Relaxed structures: Ba2TiZrO6

In Ba2TiZrO6 at 4.5 GPa, every Ba atom was replaced by Ca, Sr or Pb. Each began in the structure of Ba2TiZrO6, and the atoms and the lattice relaxed at 4.5 GPa within its symmetry.

Ba2TiZrO6 (P4/mmm), at 4.5 GPa, relaxed in PBEsol (VASP):
{"group": "P4/mmm", "cell": {"a": 4.071, "c": 8.073}, "sites": [["Ba", "2h", 0.5, 0.5, 0.2402], ["O", "2e", 0, 0.5, 0.5], ["O", "2f", 0, 0.5, 0], ["O", "2g", 0, 0, 0.2386], ["Ti", "1a", 0, 0, 0], ["Zr", "1b", 0, 0, 0.5]]}

Ca2TiZrO6 (P4/mmm), at 4.5 GPa, relaxed in PBEsol (VASP):
{"group": "P4/mmm", "cell": {"a": 3.963, "c": 7.858}, "sites": [["Ca", "2h", 0.5, 0.5, 0.2318], ["O", "2e", 0, 0.5, 0.5], ["O", "2f", 0, 0.5, 0], ["O", "2g", 0, 0, 0.2381], ["Ti", "1a", 0, 0, 0], ["Zr", "1b", 0, 0, 0.5]]}

Sr2TiZrO6 (P4/mmm), at 4.5 GPa, relaxed in PBEsol (VASP):
{"group": "P4/mmm", "cell": {"a": 4.002, "c": 7.937}, "sites": [["O", "2e", 0, 0.5, 0.5], ["O", "2f", 0, 0.5, 0], ["O", "2g", 0, 0, 0.2386], ["Sr", "2h", 0.5, 0.5, 0.2368], ["Ti", "1a", 0, 0, 0], ["Zr", "1b", 0, 0, 0.5]]}

Pb2TiZrO6 (P4/mmm), at 4.5 GPa, relaxed in PBEsol (VASP):
{"group": "P4/mmm", "cell": {"a": 4.022, "c": 7.961}, "sites": [["O", "2e", 0, 0.5, 0.5], ["O", "2f", 0, 0.5, 0], ["O", "2g", 0, 0, 0.2377], ["Pb", "2h", 0.5, 0.5, 0.2369], ["Ti", "1a", 0, 0, 0], ["Zr", "1b", 0, 0, 0.5]]}
